Relaxed structures: Ti3CN2

Films of Ti3CN2 with (10-10) faces were cut to different thicknesses. Each has the bulk's composition, and bare surfaces. Indices refer to the conventional cell of the ordered crystal (P-3m1). On the cubic axes of the simpler crystal in which C and N aren't told apart, (10-10) is of the type {211}. The in-plane lattice was held at the bulk's, and all atoms relaxed.

Ti3CN2 (P-3m1), relaxed in PBEsol (VASP):
{"group": "P-3m1", "cell": {"a": 2.995, "c": 7.339}, "sites": [["C", "1a", 0, 0, 0], ["N", "2d", "1/3", "2/3", 0.3368], ["Ti", "1b", 0, 0, 0.5], ["Ti", "2d", "1/3", "2/3", 0.8341]]}

The (10-10) surface of Ti3CN2 (P-3m1), 5.2 Å film, relaxed in PBEsol (VASP):
12
Lattice="2.9952 0 0 0 7.3393 0 0 0 17.3232" pbc="T T F"
N 0 2.574 6.671
Ti 0 6.059 6.739
C 1.498 7.223 7.325
Ti 1.498 3.503 7.361
Ti 0 1.221 8.076
N 0 4.896 8.253
N 1.498 2.444 9.07
Ti 1.498 6.118 9.247
C 0 0.116 9.998
Ti 0 3.837 9.962
Ti 1.498 1.28 10.584
N 1.498 4.765 10.652

The (10-10) surface of Ti3CN2 (P-3m1), 7.8 Å film, relaxed in PBEsol (VASP):
18
Lattice="2.9952 0 0 0 7.3393 0 0 0 19.9171" pbc="T T F"
N 0 2.555 6.685
Ti 0 6.063 6.717
C 1.498 7.234 7.313
Ti 1.498 3.483 7.358
Ti 0 1.2 8.132
N 0 4.888 8.237
N 1.498 2.458 9.074
Ti 1.498 6.099 9.185
C 0 0 9.959
Ti 0 3.67 9.959
Ti 1.498 1.24 10.732
N 1.498 4.881 10.843
N 0 2.451 11.68
Ti 0 6.139 11.785
C 1.498 0.105 12.604
Ti 1.498 3.856 12.559
Ti 0 1.276 13.2
N 0 4.784 13.233

The (10-10) surface of Ti3CN2 (P-3m1), 10.4 Å film, relaxed in PBEsol (VASP):
24
Lattice="2.9952 0 0 0 7.3393 0 0 0 22.5111" pbc="T T F"
N 0 2.557 6.686
Ti 0 6.074 6.713
Ti 1.498 3.494 7.342
C 1.498 7.237 7.309
Ti 0 1.216 8.151
N 0 4.883 8.241
N 1.498 2.453 9.074
Ti 1.498 6.107 9.173
Ti 0 3.669 9.942
C 0 0.004 9.954
Ti 1.498 1.215 10.793
N 1.498 4.863 10.833
N 0 2.477 11.678
Ti 0 6.124 11.718
Ti 1.498 3.671 12.569
C 1.498 7.335 12.557
Ti 0 1.233 13.338
N 0 4.886 13.437
N 1.498 2.456 14.27
Ti 1.498 6.123 14.36
C 0 0.102 15.202
Ti 0 3.845 15.17
Ti 1.498 1.265 15.798
N 1.498 4.783 15.825
